Tetragonal Ca2CuSbO4 from first principles

The starting structure is that of SrFeO2 (P4/mmm), with Fe replaced by equal parts of Cu and Sb and Sr replaced by Ca in one ordered arrangement.

VASP relaxed the cell in PBE, with PBE PAW potentials (O, Ca_sv, Cu, Sb), a 520 eV cutoff, Gaussian smearing of 0.1 eV. A copy was also relaxed with the machine-learned potential MACE-MPA-0.

Computing times, on virtual CPUs of a shared server
Method | k-points | One run
PBE (VASP) | 10×10×6 | 3.8 min on 1 CPU
MACE-MPA-0 | n/a | under 1 s on 1 CPU
One run is the wall time to compute the 8-atom cell from scratch, at fixed geometry with those k-points, plus any analysis of its bands, orbitals and charges, which differs between methods.

A machine-learned potential finds that this structure, once disturbed, distorts and gains at least 114 meV per atom. The density of states is a broadened average over interpolated bands, and can be 20% or more from the value at the Fermi level itself.

The crystal is tetragonal (P4/mmm). Its primitive cell in JSON:
{"lattice_angstrom": [[4.1691, 0.0, 0.0], [0.0, 4.1691, 0.0], [0.0, 0.0, 6.4395]], "species": ["O", "O", "O", "O", "Ca", "Ca", "Cu", "Sb"], "fractional": [[0.5, 0.0, 0.0], [0.0, 0.5, 0.0], [0.5, 0.0, 0.5], [0.0, 0.5, 0.5], [0.5, 0.5, 0.2748], [0.5, 0.5, 0.7252], [0.0, 0.0, 0.5], [0.0, 0.0, 0.0]]}

At 0 K, MACE-MPA-0 finds it unstable, with imaginary vibration at the zone centre (down to 150i cm⁻¹).

Property | Method and value
Formation energy (eV/atom) | PBE gives −1.693, MACE-MPA-0 gives −1.832
Volume per atom (Å³) | PBE gives 13.99, MACE-MPA-0 gives 14.15
Bulk modulus (GPa) | MACE-MPA-0 gives 92
Density of states at E_F (states/eV per atom) | PBE gives 0.22

It has no band gap in PBE, and the states at the Fermi level are mainly O p and Cu d.